Relaxed structures: LiI

Films of LiI with (110) faces were cut to different thicknesses. Each has the bulk's composition, and bare surfaces. The in-plane lattice was held at the bulk's, and all atoms relaxed.

LiI (Fm-3m), relaxed in HSE06 (VASP):
{"group": "Fm-3m", "cell": {"a": 5.984}, "sites": [["I", "4b", 0, 0, 0.5], ["Li", "4a", 0, 0, 0]]}

LiI (Fm-3m), relaxed in MS-PBEl (VASP):
{"group": "Fm-3m", "cell": {"a": 6.064}, "sites": [["I", "4b", 0, 0, 0.5], ["Li", "4a", 0, 0, 0]]}

The (110) surface of LiI (Fm-3m), 4.2 Å film, relaxed in HSE06 (VASP):
4
Lattice="4.2314 0 0 0 5.9841 0 0 0 15.0923" pbc="T T F"
I 2.116 0 6.326
Li 2.116 2.992 7.118
Li 0 0 7.974
I 0 2.992 8.766

The (110) surface of LiI (Fm-3m), 4.2 Å film, relaxed in PBEsol (GPAW):
4
Lattice="4.1828 0 0 0 5.9153 0 0 0 15.0923" pbc="T T F"
I 2.091 0 6.326
Li 2.091 2.958 7.065
Li 0 0 8.027
I 0 2.958 8.766

The (110) surface of LiI (Fm-3m), 4.2 Å film, relaxed in r2SCAN (VASP):
4
Lattice="4.2389 0 0 0 5.9947 0 0 0 15.0923" pbc="T T F"
I 2.119 0 6.322
Li 2.119 2.997 7.107
Li 0 0 7.985
I 0 2.997 8.77

The (110) surface of LiI (Fm-3m), 4.2 Å film, relaxed in r2SCAN+rVV10 (VASP):
4
Lattice="4.2219 0 0 0 5.9707 0 0 0 15.0923" pbc="T T F"
I 2.111 0 6.322
Li 2.111 2.985 7.083
Li 0 0 8.009
I 0 2.985 8.771

The (110) surface of LiI (Fm-3m), 4.2 Å film, relaxed in MS-PBEl (VASP):
4
Lattice="4.2881 0 0 0 6.0644 0 0 0 15.0923" pbc="T T F"
I 2.144 0 6.23
Li 2.144 3.032 7.29
Li 0 0 7.802
I 0 3.032 8.862

The (110) surface of LiI (Fm-3m), 6.3 Å film, relaxed in HSE06 (VASP):
6
Lattice="4.2314 0 0 0 5.9841 0 0 0 17.1846" pbc="T T F"
I 2.116 0 6.467
Li 2.116 2.992 6.768
Li 0 0 8.592
I 0 2.992 8.592
Li 2.116 2.992 10.416
I 2.116 0 10.717

The (110) surface of LiI (Fm-3m), 6.3 Å film, relaxed in PBEsol (GPAW):
6
Lattice="4.1828 0 0 0 5.9153 0 0 0 17.1846" pbc="T T F"
I 2.091 0 6.48
Li 2.091 2.958 6.748
Li 0 0 8.592
I 0 2.958 8.592
Li 2.091 2.958 10.437
I 2.091 0 10.705

The (110) surface of LiI (Fm-3m), 6.3 Å film, relaxed in r2SCAN (VASP):
6
Lattice="4.2389 0 0 0 5.9947 0 0 0 17.1846" pbc="T T F"
I 2.119 0 6.458
Li 2.119 2.997 6.761
Li 0 0 8.592
I 0 2.997 8.592
Li 2.119 2.997 10.424
I 2.119 0 10.726

The (110) surface of LiI (Fm-3m), 6.3 Å film, relaxed in r2SCAN+rVV10 (VASP):
6
Lattice="4.2219 0 0 0 5.9707 0 0 0 17.1846" pbc="T T F"
I 2.111 0 6.451
Li 2.111 2.985 6.739
Li 0 0 8.592
I 0 2.985 8.592
Li 2.111 2.985 10.446
I 2.111 0 10.733

The (110) surface of LiI (Fm-3m), 6.3 Å film, relaxed in MS-PBEl (VASP):
6
Lattice="4.2881 0 0 0 6.0644 0 0 0 17.1846" pbc="T T F"
I 2.144 0 6.413
Li 2.144 3.032 6.678
Li 0 0 8.592
I 0 3.032 8.592
Li 2.144 3.032 10.507
I 2.144 0 10.771

The (110) surface of LiI (Fm-3m), 8.4 Å film, relaxed in HSE06 (VASP):
8
Lattice="4.2314 0 0 0 5.9841 0 0 0 19.2769" pbc="T T F"
I 2.116 0 6.276
Li 2.116 2.992 6.887
Li 0 0 8.058
I 0 2.992 8.585
I 2.116 0 10.692
Li 2.116 2.992 11.219
Li 0 0 12.39
I 0 2.992 13.001

The (110) surface of LiI (Fm-3m), 8.4 Å film, relaxed in PBEsol (GPAW):
8
Lattice="4.1828 0 0 0 5.9153 0 0 0 19.2769" pbc="T T F"
I 2.091 0 6.356
Li 2.091 2.958 6.885
Li 0 0 8.213
I 0 2.958 8.651
I 2.091 0 10.626
Li 2.091 2.958 11.064
Li 0 0 12.391
I 0 2.958 12.921

The (110) surface of LiI (Fm-3m), 8.4 Å film, relaxed in r2SCAN (VASP):
8
Lattice="4.2389 0 0 0 5.9947 0 0 0 19.2769" pbc="T T F"
I 2.119 0 6.299
Li 2.119 2.997 6.872
Li 0 0 8.121
I 0 2.997 8.597
I 2.119 0 10.68
Li 2.119 2.997 11.156
Li 0 0 12.405
I 0 2.997 12.978

The (110) surface of LiI (Fm-3m), 8.4 Å film, relaxed in r2SCAN+rVV10 (VASP):
8
Lattice="4.2219 0 0 0 5.9707 0 0 0 19.2769" pbc="T T F"
I 2.111 0 6.313
Li 2.111 2.985 6.863
Li 0 0 8.157
I 0 2.985 8.616
I 2.111 0 10.661
Li 2.111 2.985 11.12
Li 0 0 12.414
I 0 2.985 12.964

The (110) surface of LiI (Fm-3m), 8.4 Å film, relaxed in MS-PBEl (VASP):
8
Lattice="4.2881 0 0 0 6.0644 0 0 0 19.2769" pbc="T T F"
I 2.144 0 6.102
Li 2.144 3.032 6.74
Li 0 0 7.855
I 0 3.032 8.435
I 2.144 0 10.842
Li 2.144 3.032 11.422
Li 0 0 12.537
I 0 3.032 13.175

The (110) surface of LiI (Fm-3m), 10.5 Å film, relaxed in HSE06 (VASP):
10
Lattice="4.2314 0 0 0 5.9841 0 0 0 21.3692" pbc="T T F"
I 2.116 0 6.391
Li 2.116 2.992 6.827
Li 0 0 8.329
I 0 2.992 8.578
I 2.116 0 10.685
Li 2.116 2.992 10.685
I 0 2.992 12.792
Li 0 0 13.04
Li 2.116 2.992 14.543
I 2.116 0 14.978

The (110) surface of LiI (Fm-3m), 10.5 Å film, relaxed in PBEsol (GPAW):
10
Lattice="4.1828 0 0 0 5.9153 0 0 0 21.3692" pbc="T T F"
I 2.091 0 6.436
Li 2.091 2.958 6.814
Li 0 0 8.404
I 0 2.958 8.611
I 2.091 0 10.685
Li 2.091 2.958 10.685
I 0 2.958 12.758
Li 0 0 12.965
Li 2.091 2.958 14.555
I 2.091 0 14.933

The (110) surface of LiI (Fm-3m), 10.5 Å film, relaxed in r2SCAN (VASP):
10
Lattice="4.2389 0 0 0 5.9947 0 0 0 21.3692" pbc="T T F"
I 2.119 0 6.364
Li 2.119 2.997 6.787
Li 0 0 8.318
I 0 2.997 8.563
I 2.119 0 10.685
Li 2.119 2.997 10.685
I 0 2.997 12.806
Li 0 0 13.051
Li 2.119 2.997 14.583
I 2.119 0 15.005

The (110) surface of LiI (Fm-3m), 10.5 Å film, relaxed in r2SCAN+rVV10 (VASP):
10
Lattice="4.2219 0 0 0 5.9707 0 0 0 21.3692" pbc="T T F"
I 2.111 0 6.388
Li 2.111 2.985 6.786
Li 0 0 8.362
I 0 2.985 8.584
I 2.111 0 10.685
Li 2.111 2.985 10.685
I 0 2.985 12.786
Li 0 0 13.007
Li 2.111 2.985 14.583
I 2.111 0 14.982
